Relaxed structures: CsAuNH3

In CsAuNH3, one Au atom in 8 was replaced by Cd or Hg. All runs used one cell of 48 atoms, in which the atoms and the lattice relaxed.

CsAuNH3 (C2/c), relaxed in PBEsol:
{"group": "C2/c", "cell": {"a": 7.724, "b": 6.791, "c": 16.041, "beta": 103.75}, "sites": [["Au", "8f", 0.1028, 0.3743, 0.9569], ["Cs", "8f", 0.0722, 0.1243, 0.3929], ["H", "8f", 0.1128, 0.3171, 0.6978], ["H", "8f", 0.1681, 0.3142, 0.8053], ["H", "8f", 0.2382, 0.1382, 0.7504], ["N", "8f", 0.2168, 0.2882, 0.751]]}

Cd substituting for Au in CsAuNH3 (C2/c), 1 in 8, spin-polarized, relaxed in PBEsol:
48
Lattice="0.0633 6.8376 0.0246 7.7129 0.0688 -0.0168 0.0098 -3.4794 -15.9194" pbc="T T T"
Au 6.78 -0.867 -15.245
Au 2.952 2.528 -15.217
Cs 6.808 2.537 -14.292
Cs 2.929 -0.894 -14.243
H 0.152 -0.484 -12.851
H 1.843 2.935 -12.901
H 4.064 2.994 -12.941
H 5.707 -0.491 -12.806
N 1.255 3.133 -12.06
N 4.638 3.173 -12.084
H 1.101 4.153 -12.056
H 4.812 4.191 -12.072
N 0.736 -0.298 -12.006
N 5.106 -0.288 -11.98
H 0.905 0.72 -12.011
H 4.945 0.731 -12.002
H 4.018 2.992 -11.275
H 0.138 -0.479 -11.177
H 1.855 2.946 -11.235
H 5.686 -0.454 -11.132
Cs 2.905 -0.872 -9.721
Cs 6.793 2.607 -9.732
Au 6.772 -0.815 -8.622
Cd 2.933 2.545 -8.467
Au 4.86 0.859 -7.306
Au 1.013 4.243 -7.287
Cs 0.843 0.772 -6.105
Cs 5.034 4.345 -6.116
H 3.693 0.428 -4.797
H 2.158 3.859 -4.844
H 5.836 0.532 -4.651
H 7.723 3.89 -4.622
H 3.008 -0.831 -3.971
N 3.126 0.195 -3.957
H 2.915 2.691 -3.969
N 2.725 3.704 -3.983
H 6.622 -0.648 -3.811
N 6.45 0.37 -3.829
H 6.902 2.716 -3.805
N 7.093 3.731 -3.814
H 2.104 3.885 -3.168
H 3.717 0.398 -3.124
H 5.876 0.572 -2.977
H 7.655 3.918 -2.95
Cs 1.013 0.876 -1.657
Cs 4.833 4.321 -1.647
Au 4.81 0.903 -0.692
Au 1.025 4.276 -0.672

Hg substituting for Au in CsAuNH3 (C2/c), 1 in 8, spin-polarized, relaxed in PBEsol:
48
Lattice="0.0294 6.834 0.0242 7.6981 0.032 -0.0147 0.0215 -3.4768 -15.8745" pbc="T T T"
Au 6.765 -0.899 -15.191
Au 2.93 2.52 -15.172
Cs 2.924 -0.903 -14.204
Cs 6.781 2.505 -14.239
H 4.033 2.955 -12.893
H 0.152 -0.477 -12.804
H 5.693 -0.527 -12.761
H 1.818 2.966 -12.846
N 0.74 -0.295 -11.961
H 0.922 0.72 -11.969
H 4.938 0.703 -11.961
N 4.603 3.13 -12.032
N 1.232 3.172 -12.007
H 4.775 4.148 -12.016
H 1.082 4.194 -12.006
N 5.093 -0.317 -11.935
H 3.98 2.946 -11.227
H 1.829 2.983 -11.183
H 0.141 -0.466 -11.128
H 5.674 -0.484 -11.086
Cs 2.901 -0.885 -9.666
Cs 6.764 2.575 -9.692
Au 6.759 -0.845 -8.617
Hg 2.912 2.531 -8.533
Au 4.861 0.817 -7.259
Au 0.968 4.257 -7.234
Cs 0.874 0.791 -6.114
Cs 4.96 4.298 -6.12
H 3.698 0.407 -4.768
H 2.125 3.82 -4.804
H 5.844 0.486 -4.686
H 7.676 3.884 -4.65
H 2.979 -0.832 -3.943
N 3.119 0.191 -3.932
N 6.449 0.314 -3.859
H 2.872 2.638 -3.934
N 2.696 3.654 -3.948
H 6.615 -0.705 -3.846
H 6.863 2.706 -3.83
N 7.054 3.721 -3.835
H 3.709 0.383 -3.095
H 2.083 3.846 -3.129
H 5.869 0.517 -3.013
H 7.624 3.901 -2.976
Cs 0.987 0.866 -1.656
Cs 4.814 4.293 -1.644
Au 4.803 0.872 -0.687
Au 0.997 4.266 -0.67
